Na3AuO (Pm-3m)

This crystal was modelled from K3AuO (Pm-3m) by replacing K by Na.

Method
ABINIT relaxed the cell in PBEsol, with PseudoDojo v0.4.1 norm-conserving pseudopotentials, a 48 Ha cutoff and 0.02 eV Gaussian smearing. That geometry also served for the hybrid HSE06 (VASP). A copy was also relaxed with the machine-learned potential SevenNet-0 and SCAN (GPAW).

Computing times, on virtual CPUs of a shared server
Method | k-points | One run
PBEsol (ABINIT) | 6×6×6 | 2.8 min on 2 CPUs
SCAN (GPAW) | 6×6×6 | not given
HSE06 (VASP) | 3×3×3 | not given
SevenNet-0 | n/a | under 1 s on 1 CPU
One run is the wall time to compute the 5-atom cell from scratch, at fixed geometry with those k-points, plus any analysis of its bands, orbitals and charges, which differs between methods.

Properties
Property | Method and value
Band gap (eV) | PBEsol gives 1.00, HSE06 gives 1.78, SCAN gives 1.34
Formation energy (eV/atom) | PBEsol gives −0.762, SevenNet-0 gives −0.856
Volume per atom (Å³) | PBEsol gives 18.78, SevenNet-0 gives 19.97, SCAN gives 18.61
Bulk modulus (GPa) | PBEsol gives 34, SevenNet-0 gives 33, SCAN gives 37
Harmonic-mean electron mass (m_e) | PBEsol gives 0.236
Harmonic-mean hole mass (m_e) | PBEsol gives 0.61
Shear modulus (GPa) | PBEsol gives 22, SevenNet-0 gives 20, SCAN gives 23

In PBEsol the gap is direct; the valence edge is mainly O p; the conduction edge is mainly Na s and Au p.

Stability
At 0 K, PBEsol finds no imaginary vibration at the zone centre.

Structure
The crystal is cubic (Pm-3m). Its primitive cell in JSON:
{"lattice_angstrom": [[4.5449, 0.0, 0.0], [0.0, 4.5449, 0.0], [0.0, 0.0, 4.5449]], "species": ["O", "Na", "Na", "Na", "Au"], "fractional": [[0.5, 0.5, 0.5], [0.0, 0.5, 0.5], [0.5, 0.5, 0.0], [0.5, 0.0, 0.5], [0.0, 0.0, 0.0]]}